Relaxed structures: IrSn

In IrSn, every Sn atom was replaced by Al or Zn. Each began in the structure of IrSn, and the atoms and the lattice relaxed within its symmetry.

IrAl (P63/mmc), unstable to distortion according to a learned potential, relaxed in PBE (GPAW):
{"group": "P6_3/mmc", "cell": {"a": 3.531, "c": 5.917}, "sites": [["Al", "2d", "1/3", "2/3", 0.75], ["Ir", "2a", 0, 0, 0]]}

IrZn (P63/mmc), relaxed in PBE (GPAW):
{"group": "P6_3/mmc", "cell": {"a": 4.042, "c": 4.936}, "sites": [["Ir", "2a", 0, 0, 0], ["Zn", "2d", "1/3", "2/3", 0.75]]}

IrZn (P63/mmc), held on the lattice of IrSn, relaxed in PBE (GPAW):
{"group": "P6_3/mmc", "cell": {"a": 4.026, "c": 5.647}, "sites": [["Ir", "2a", 0, 0, 0], ["Zn", "2d", "1/3", "2/3", 0.75]]}
